Relaxed structures: SnGe5N8

Biaxial strain was applied to SnGe5N8 in the (11-20) plane. Positive strain is tensile. Indices refer to the conventional cell of the ordered crystal (R-3m). On the cubic axes of the simpler crystal in which Ge and Sn aren't told apart, (11-20) is of the type {110}. The atoms and the rest of the lattice relaxed, so that the only stress is the imposed one.

SnGe5N8 (R-3m), -0.8% biaxial strain in the (11-20) plane, relaxed in r2SCAN (VASP):
{"group": "C2/m", "cell": {"a": 10.139, "b": 5.927, "c": 5.892, "beta": 125.0}, "sites": [["Ge", "2b", 0, 0.5, 0], ["Ge", "4e", 0.25, 0.25, 0], ["Ge", "4i", 0.1214, 0, 0.3657], ["N", "4i", 0.2434, 0.5, 0.2295], ["N", "4i", 0.2481, 0, 0.2269], ["N", "8j", 0.0104, 0.2595, 0.7718], ["Sn", "2d", 0, 0.5, 0.5]]}

SnGe5N8 (R-3m), -0.8% biaxial strain in the (11-20) plane, relaxed in PBEsol (VASP):
{"group": "C2/m", "cell": {"a": 10.147, "b": 5.93, "c": 5.895, "beta": 125.01}, "sites": [["Ge", "2b", 0, 0.5, 0], ["Ge", "4e", 0.25, 0.25, 0], ["Ge", "4i", 0.1215, 0, 0.3659], ["N", "4i", 0.2434, 0.5, 0.2296], ["N", "4i", 0.248, 0, 0.2265], ["N", "8j", 0.0104, 0.2593, 0.772], ["Sn", "2d", 0, 0.5, 0.5]]}

SnGe5N8 (R-3m), -1.6% biaxial strain in the (11-20) plane, relaxed in r2SCAN (VASP):
{"group": "C2/m", "cell": {"a": 10.057, "b": 5.95, "c": 5.844, "beta": 125.0}, "sites": [["Ge", "2b", 0, 0.5, 0], ["Ge", "4e", 0.25, 0.25, 0], ["Ge", "4i", 0.1209, 0, 0.3657], ["N", "4i", 0.2437, 0.5, 0.2301], ["N", "4i", 0.2473, 0, 0.2258], ["N", "8j", 0.0102, 0.2594, 0.7713], ["Sn", "2d", 0, 0.5, 0.5]]}

SnGe5N8 (R-3m), -1.6% biaxial strain in the (11-20) plane, relaxed in PBEsol (VASP):
{"group": "C2/m", "cell": {"a": 10.065, "b": 5.955, "c": 5.847, "beta": 125.01}, "sites": [["Ge", "2b", 0, 0.5, 0], ["Ge", "4e", 0.25, 0.25, 0], ["Ge", "4i", 0.1209, 0, 0.3659], ["N", "4i", 0.2438, 0.5, 0.2301], ["N", "4i", 0.2471, 0, 0.2254], ["N", "8j", 0.0102, 0.2593, 0.7715], ["Sn", "2d", 0, 0.5, 0.5]]}

SnGe5N8 (R-3m), -2.4% biaxial strain in the (11-20) plane, relaxed in r2SCAN (VASP):
{"group": "C2/m", "cell": {"a": 9.975, "b": 5.977, "c": 5.797, "beta": 125.0}, "sites": [["Ge", "2b", 0, 0.5, 0], ["Ge", "4e", 0.25, 0.25, 0], ["Ge", "4i", 0.1203, 0, 0.3655], ["N", "4i", 0.2441, 0.5, 0.2305], ["N", "4i", 0.2465, 0, 0.2246], ["N", "8j", 0.0099, 0.2595, 0.7707], ["Sn", "2d", 0, 0.5, 0.5]]}

SnGe5N8 (R-3m), -2.4% biaxial strain in the (11-20) plane, relaxed in PBEsol (VASP):
{"group": "C2/m", "cell": {"a": 9.983, "b": 5.982, "c": 5.8, "beta": 125.01}, "sites": [["Ge", "2b", 0, 0.5, 0], ["Ge", "4e", 0.25, 0.25, 0], ["Ge", "4i", 0.1203, 0, 0.3657], ["N", "4i", 0.2442, 0.5, 0.2304], ["N", "4i", 0.2462, 0, 0.2241], ["N", "8j", 0.0098, 0.2593, 0.771], ["Sn", "2d", 0, 0.5, 0.5]]}

SnGe5N8 (R-3m), -2.4% biaxial strain in the (11-20) plane, other dimensions held, relaxed in r2SCAN (VASP):
{"group": "C2/m", "cell": {"a": 9.975, "b": 5.901, "c": 5.797, "beta": 125.0}, "sites": [["Ge", "2b", 0, 0.5, 0], ["Ge", "4e", 0.25, 0.25, 0], ["Ge", "4i", 0.121, 0, 0.3662], ["N", "4i", 0.2441, 0.5, 0.2308], ["N", "4i", 0.247, 0, 0.2255], ["N", "8j", 0.0099, 0.259, 0.7713], ["Sn", "2d", 0, 0.5, 0.5]]}

SnGe5N8 (R-3m), -2.4% biaxial strain in the (11-20) plane, other dimensions held, relaxed in PBEsol (VASP):
{"group": "C2/m", "cell": {"a": 9.983, "b": 5.906, "c": 5.8, "beta": 125.01}, "sites": [["Ge", "2b", 0, 0.5, 0], ["Ge", "4e", 0.25, 0.25, 0], ["Ge", "4i", 0.1211, 0, 0.3665], ["N", "4i", 0.2441, 0.5, 0.2308], ["N", "4i", 0.2467, 0, 0.2251], ["N", "8j", 0.0099, 0.2589, 0.7715], ["Sn", "2d", 0, 0.5, 0.5]]}
